Crystal record: Ag5LiF6 (P-3m1)

This crystal was derived from Na5LiF6 (P-3m1; itself made from NaF by substitution) by replacing Na by Ag.

How was it computed?
The geometry is from PBE (Quantum ESPRESSO, 50 Ry cutoff) under symmetry constraints. Single-point runs followed with r2SCAN (VASP). Values from the machine-learned potential SevenNet-0 follow a separate relaxation.

Computing times, on virtual CPUs of a shared server
Method | k-points | One run
PBE (Quantum ESPRESSO) | 12×12×2 | 4.2 min on 8 CPUs
r2SCAN (VASP) | 12×12×2 | not given
SevenNet-0 | n/a | under 1 s on 1 CPU
One run is the wall time to compute the 12-atom cell from scratch, at fixed geometry with those k-points, plus any analysis of its bands, orbitals and charges, which differs between methods.

The cell's proportions changed by 25% as it relaxed. A machine-learned potential finds that this structure, once disturbed, distorts and gains at least 18 meV per atom. The density of states is a broadened average over interpolated bands, and can be 20% or more from the value at the Fermi level itself. The orbitals' densities at the program's own Fermi level add up to more than the PBE density of states. Two such values in three are over 10% too low, and some by half.

Where are the atoms?
Trigonal, P-3m1 (No. 164), with a = 3.152 Å, c = 19.394 Å
Li 1b (0, 0, 1/2)
F 2d (2/3, 1/3, 0.0884), 2c (0, 0, 0.2653), 2d (1/3, 2/3, 0.4439)
Ag 1a (0, 0, 0), 2d (1/3, 2/3, 0.1768), 2d (2/3, 1/3, 0.3535)

What is known of its stability?
At 0 K, SevenNet-0 finds a vibration that is very soft or unstable.

What does the calculation predict?
Property | Method and value
Band gap (eV) | PBE gives 0.00, r2SCAN gives 0.34
Formation energy (eV/atom) | PBE gives −1.259, SevenNet-0 gives −1.283
Volume per atom (Å³) | PBE gives 13.90, SevenNet-0 gives 14.13
Density of states within 0.4 eV of E_F (states/eV per atom) | PBE gives 0.08

It has no band gap in PBE, and the states at the Fermi level are mainly Ag s, Ag d and F p.